Relaxed structures: BaTeSe

One point defect at a time was put into BaTeSe: Se vacancy (next to 2 Te); Se-on-Te antisite (4-fold site); Ba vacancy (next to 3 Se and 4 Te). The perfect cell has 36 atoms. Its lattice was held, and the atoms relaxed.

BaTeSe (started in Imm2), relaxed in r2SCAN+D4:
{"group": "Cm", "cell": {"a": 18.342, "b": 4.438, "c": 5.494, "beta": 107.43}, "sites": [["Ba", "2a", 0.218, 0.5, 0.7178], ["Ba", "2a", 0.4998, 0.5, 0.9999], ["Se", "2a", 0.1912, 0, 0.1911], ["Se", "2a", 0.3557, 0, 0.8557], ["Te", "2a", 0.0234, 0.5, 0.5235], ["Te", "2a", 0.349, 0, 0.349]]}

A neutral Se vacancy (next to 2 Te) in BaTeSe (Imm2), 36-atom cell, relaxed in r2SCAN:
35
Lattice="0 -11.0357 0 -6.7014 2.7589 -8.779 6.7014 2.7589 -8.779" pbc="T T T"
Ba 0 -5.48 -17.481
Ba 0 -5.451 -12.632
Ba 0 -0.039 -12.577
Se -2.186 2.785 -12.162
Se 2.186 2.785 -12.162
Se -2.204 -2.736 -12.125
Se 2.204 -2.736 -12.125
Te 0 -5.619 -9.215
Te -4.454 -5.517 -9.176
Te 4.454 -5.517 -9.176
Te -4.489 -0.02 -9.241
Te 4.489 -0.02 -9.241
Te 0 0.06 -9.104
Ba -2.222 -2.789 -8.771
Ba 2.222 -2.789 -8.771
Ba -2.276 2.746 -8.84
Ba 2.276 2.746 -8.84
Se -4.414 -8.266 -6.252
Se 4.414 -8.266 -6.252
Se -4.491 -2.754 -6.257
Se 4.491 -2.754 -6.257
Se 0 -3.105 -6.18
Te -4.535 0.008 -6.206
Te 4.535 0.008 -6.206
Te 0 -5.744 -6.061
Te -4.506 -5.505 -6.084
Te 4.506 -5.505 -6.084
Te 0 0.342 -6.052
Ba -2.263 -2.385 -3.884
Ba 2.263 -2.385 -3.884
Ba -2.243 -8.4 -3.809
Ba 2.243 -8.4 -3.809
Se 0 -5.944 -3.375
Se 0 0.125 -3.228
Ba 0 -5.56 -0.027

A neutral Se vacancy (next to 2 Te) in BaTeSe (Imm2), 36-atom cell, relaxed in PBEsol (doubtful: it relaxed to a cell whose proportions differ from the given one's by over 8%):
35
Lattice="0 -10.992 0 -6.4957 2.748 -8.6364 6.4957 2.748 -8.6364" pbc="T T T"
Ba 0 -5.472 -17.25
Ba 0 -5.509 -12.421
Ba 0 0.017 -12.388
Se -2.152 -2.751 -11.911
Se 2.152 -2.751 -11.911
Se -2.173 2.75 -11.925
Se 2.173 2.75 -11.925
Te 0 -5.553 -9.044
Te -4.325 -5.486 -9.046
Te 4.325 -5.486 -9.046
Te -4.352 -0.006 -9.048
Te 4.352 -0.006 -9.048
Te 0 0.065 -9.015
Ba -2.208 2.75 -8.726
Ba 2.208 2.75 -8.726
Ba -2.155 -2.746 -8.639
Ba 2.155 -2.746 -8.639
Se -4.27 -8.243 -6.16
Se 4.27 -8.243 -6.16
Se -4.326 -2.748 -6.154
Se 4.326 -2.748 -6.154
Se 0 -2.746 -6.119
Te -4.369 -0.003 -6.056
Te 4.369 -0.003 -6.056
Te 0 -5.635 -6.018
Te -4.376 -5.492 -6.026
Te 4.376 -5.492 -6.026
Te 0 0.156 -5.985
Ba -2.146 -8.252 -3.751
Ba 2.146 -8.252 -3.751
Ba -2.181 -2.765 -3.76
Ba 2.181 -2.765 -3.76
Se 0 -5.617 -3.256
Se 0 0.116 -3.227
Ba 0 -5.517 -0.006

A neutral Se vacancy (next to 2 Te) in BaTeSe (Imm2), 36-atom cell, relaxed in r2SCAN+D4:
35
Lattice="0 -10.9878 0 -6.6566 2.7469 -8.7499 6.6566 2.7469 -8.7499" pbc="T T T"
Ba 0 -5.456 -17.434
Ba 0 -5.435 -12.585
Ba 0 -0.007 -12.536
Se -2.2 -2.708 -12.084
Se 2.2 -2.708 -12.084
Se -2.189 2.759 -12.109
Se 2.189 2.759 -12.109
Te 0 -5.586 -9.186
Te -4.424 -5.49 -9.155
Te 4.424 -5.49 -9.155
Te -4.464 -0.013 -9.196
Te 4.464 -0.013 -9.196
Te 0 0.066 -9.09
Ba -2.259 2.733 -8.8
Ba 2.259 2.733 -8.8
Ba -2.208 -2.76 -8.747
Ba 2.208 -2.76 -8.747
Se -4.389 -8.227 -6.225
Se 4.389 -8.227 -6.225
Se 0 -3.055 -6.181
Se -4.46 -2.738 -6.239
Se 4.46 -2.738 -6.239
Te -4.504 0.008 -6.167
Te 4.504 0.008 -6.167
Te 0 -5.703 -6.069
Te -4.485 -5.476 -6.075
Te 4.485 -5.476 -6.075
Te 0 0.34 -6.037
Ba -2.247 -2.493 -3.851
Ba 2.247 -2.493 -3.851
Ba -2.211 -8.362 -3.804
Ba 2.211 -8.362 -3.804
Se 0 -5.826 -3.362
Se 0 0.095 -3.23
Ba 0 -5.533 -0.031

A neutral Se-on-Te antisite (4-fold site) in BaTeSe (Imm2), 36-atom cell, relaxed in r2SCAN:
36
Lattice="0 -11.0357 0 -6.7014 2.7589 -8.779 6.7014 2.7589 -8.779" pbc="T T T"
Ba 0 -5.535 -12.598
Ba 0 0.012 -12.543
Se -2.22 -2.758 -12.152
Se 2.22 -2.758 -12.152
Se -2.223 2.757 -12.143
Se 2.223 2.757 -12.143
Te -4.468 -5.521 -9.193
Te 0 -5.514 -9.184
Te 4.468 -5.521 -9.193
Te -4.481 0.004 -9.199
Te 4.481 0.004 -9.199
Te 0 -0.002 -9.084
Ba -2.23 -2.744 -8.755
Ba 2.23 -2.744 -8.755
Ba -2.223 2.745 -8.754
Ba 2.223 2.745 -8.754
Se -4.486 -8.275 -6.248
Se 0 -8.338 -6.24
Se 4.486 -8.275 -6.248
Se -4.498 -2.76 -6.239
Se 4.498 -2.76 -6.239
Se 0 -2.698 -6.243
Te -4.507 -5.517 -6.121
Te 0 -5.518 -6.118
Te 4.507 -5.517 -6.121
Te -4.509 0 -6.132
Se 0 0 -6.083
Te 4.509 0 -6.132
Ba -2.228 -2.727 -3.854
Ba 2.228 -2.727 -3.854
Ba -2.229 -8.309 -3.849
Ba 2.229 -8.309 -3.849
Se 0 0 -3.476
Se 0 -5.519 -3.367
Ba 0 -5.52 -0.012
Ba 0 0.003 -0.02

A neutral Se-on-Te antisite (4-fold site) in BaTeSe (Imm2), 36-atom cell, relaxed in PBEsol (doubtful: it relaxed to a cell whose proportions differ from the given one's by over 8%):
36
Lattice="0 -10.992 0 -6.4957 2.748 -8.6364 6.4957 2.748 -8.6364" pbc="T T T"
Ba 0 -5.498 -12.386
Ba 0 -0.002 -12.321
Se -2.152 -2.747 -11.922
Se 2.152 -2.747 -11.922
Se -2.147 2.746 -11.915
Se 2.147 2.746 -11.915
Te -4.338 -5.496 -9.041
Te 0 -5.492 -9.036
Te 4.338 -5.496 -9.041
Te -4.337 0.002 -9.046
Te 4.337 0.002 -9.046
Te 0 -0.002 -8.916
Ba -2.167 -2.744 -8.628
Ba 2.167 -2.744 -8.628
Ba -2.159 2.745 -8.629
Ba 2.159 2.745 -8.629
Se 0 -8.312 -6.155
Se -4.351 -8.243 -6.162
Se 4.351 -8.243 -6.162
Se 0 -2.68 -6.158
Se -4.364 -2.748 -6.144
Se 4.364 -2.748 -6.144
Te -4.377 -5.495 -6.031
Te 0 -5.496 -6.027
Te 4.377 -5.495 -6.031
Te -4.381 0 -6.039
Se 0 0 -6.028
Te 4.381 0 -6.039
Ba -2.162 -8.285 -3.777
Ba 2.162 -8.285 -3.777
Ba -2.159 -2.711 -3.779
Ba 2.159 -2.711 -3.779
Se 0 0 -3.394
Se 0 -5.497 -3.284
Ba 0 -0.003 -0.058
Ba 0 -5.492 -0.027

A neutral Se-on-Te antisite (4-fold site) in BaTeSe (Imm2), 36-atom cell, relaxed in r2SCAN+D4:
36
Lattice="0 -10.9878 0 -6.6566 2.7469 -8.7499 6.6566 2.7469 -8.7499" pbc="T T T"
Ba 0 -5.5 -12.554
Ba 0 0.003 -12.497
Se -2.212 -2.747 -12.103
Se 2.212 -2.747 -12.103
Se -2.206 2.746 -12.098
Se 2.206 2.746 -12.098
Te -4.435 -5.497 -9.166
Te 0 -5.49 -9.155
Te 4.435 -5.497 -9.166
Te -4.454 0.004 -9.17
Te 4.454 0.004 -9.17
Te 0 -0.003 -9.055
Ba -2.217 -2.731 -8.728
Ba 2.217 -2.731 -8.728
Ba -2.209 2.733 -8.729
Ba 2.209 2.733 -8.729
Se 0 -8.302 -6.222
Se -4.457 -8.24 -6.23
Se 4.457 -8.24 -6.23
Se -4.469 -2.748 -6.219
Se 0 -2.686 -6.223
Se 4.469 -2.748 -6.219
Te -4.464 -5.493 -6.105
Te 0 -5.494 -6.101
Te 4.464 -5.493 -6.105
Te -4.488 -0.001 -6.114
Se 0 0 -6.065
Te 4.488 -0.001 -6.114
Ba -2.217 -8.269 -3.833
Ba 2.217 -8.269 -3.833
Ba -2.215 -2.72 -3.837
Ba 2.215 -2.72 -3.837
Se 0 0 -3.458
Se 0 -5.496 -3.351
Ba 0 -5.499 -0.011
Ba 0 0.006 -0.025

A neutral Ba vacancy (next to 3 Se and 4 Te) in BaTeSe (Imm2), 36-atom cell, relaxed in r2SCAN:
35
Lattice="0 -11.0357 0 -6.7014 2.7589 -8.779 6.7014 2.7589 -8.779" pbc="T T T"
Ba 0 0.126 -17.517
Te -1.92 -2.791 -14.977
Te 1.92 -2.791 -14.977
Ba 0 -5.631 -12.673
Ba 0 0.063 -12.569
Se -2.172 -2.777 -12.177
Se 2.172 -2.777 -12.177
Se -2.327 2.764 -12.153
Se 2.327 2.764 -12.153
Te 0 -5.564 -9.21
Te 0 0.029 -9.198
Te -4.607 -5.467 -9.118
Te 4.607 -5.467 -9.118
Te -4.344 -0.063 -9.148
Te 4.344 -0.063 -9.148
Ba -2.336 -8.252 -8.812
Ba 2.336 -8.252 -8.812
Ba -2.202 -2.801 -8.785
Ba 2.202 -2.801 -8.785
Se -4.378 -8.275 -6.22
Se 0 -8.287 -6.239
Se 4.378 -8.275 -6.22
Se -4.46 -2.789 -6.216
Se 4.46 -2.789 -6.216
Se 0 -2.742 -6.235
Te -4.188 0.011 -6.191
Te 4.188 0.011 -6.191
Te 0 -5.519 -6.14
Te 0 0.012 -6.052
Ba -2.217 -8.209 -3.783
Ba 2.217 -8.209 -3.783
Ba -2.24 -2.788 -3.79
Ba 2.24 -2.788 -3.79
Se 0 -0.004 -3.445
Se 0 -5.481 -3.342

A neutral Ba vacancy (next to 3 Se and 4 Te) in BaTeSe (Imm2), 36-atom cell, relaxed in PBEsol (doubtful: it relaxed to a cell whose proportions differ from the given one's by over 8%):
35
Lattice="0 -10.992 0 -6.4957 2.748 -8.6364 6.4957 2.748 -8.6364" pbc="T T T"
Ba 0 0.154 -17.24
Te -1.841 -2.784 -14.728
Te 1.841 -2.784 -14.728
Ba 0 -5.625 -12.437
Ba 0 0.076 -12.36
Se -2.092 -2.764 -11.959
Se 2.092 -2.764 -11.959
Se -2.258 2.748 -11.934
Se 2.258 2.748 -11.934
Te 0 -5.552 -9.06
Te -4.526 -5.451 -8.986
Te 4.526 -5.451 -8.986
Te -4.178 -0.064 -9.013
Te 4.178 -0.064 -9.013
Te 0 0.026 -9.039
Ba -2.284 -8.205 -8.666
Ba 2.284 -8.205 -8.666
Ba -2.141 -2.816 -8.653
Ba 2.141 -2.816 -8.653
Se 0 -8.252 -6.16
Se 0 -2.73 -6.152
Se -4.282 -8.245 -6.128
Se 4.282 -8.245 -6.128
Se -4.315 -2.776 -6.127
Se 4.315 -2.776 -6.127
Te -4.054 0.004 -6.086
Te 4.054 0.004 -6.086
Te 0 -5.495 -6.041
Te 0 0.012 -5.98
Ba -2.15 -8.171 -3.728
Ba 2.15 -8.171 -3.728
Ba -2.165 -2.766 -3.726
Ba 2.165 -2.766 -3.726
Se 0 0.002 -3.362
Se 0 -5.454 -3.265

A neutral Ba vacancy (next to 3 Se and 4 Te) in BaTeSe (Imm2), 36-atom cell, relaxed in r2SCAN+D4:
35
Lattice="0 -10.9878 0 -6.6566 2.7469 -8.7499 6.6566 2.7469 -8.7499" pbc="T T T"
Ba 0 0.131 -17.466
Te -1.884 -2.779 -14.933
Te 1.884 -2.779 -14.933
Ba 0 -5.618 -12.62
Ba 0 0.078 -12.519
Se -2.157 -2.763 -12.134
Se 2.157 -2.763 -12.134
Se -2.315 2.751 -12.11
Se 2.315 2.751 -12.11
Te 0 -5.538 -9.182
Te 0 0.029 -9.164
Te -4.59 -5.455 -9.091
Te 4.59 -5.455 -9.091
Te -4.328 -0.051 -9.12
Te 4.328 -0.051 -9.12
Ba -2.319 -8.215 -8.783
Ba 2.319 -8.215 -8.783
Ba -2.19 -2.787 -8.761
Ba 2.19 -2.787 -8.761
Se 0 -8.251 -6.221
Se -4.353 -8.244 -6.201
Se 4.353 -8.244 -6.201
Se -4.436 -2.782 -6.2
Se 4.436 -2.782 -6.2
Se 0 -2.729 -6.217
Te -4.134 0.012 -6.176
Te 4.134 0.012 -6.176
Te 0 -5.492 -6.119
Te 0 0.014 -6.027
Ba -2.201 -8.169 -3.767
Ba 2.201 -8.169 -3.767
Ba -2.226 -2.786 -3.775
Ba 2.226 -2.786 -3.775
Se 0 -0.002 -3.419
Se 0 -5.457 -3.322
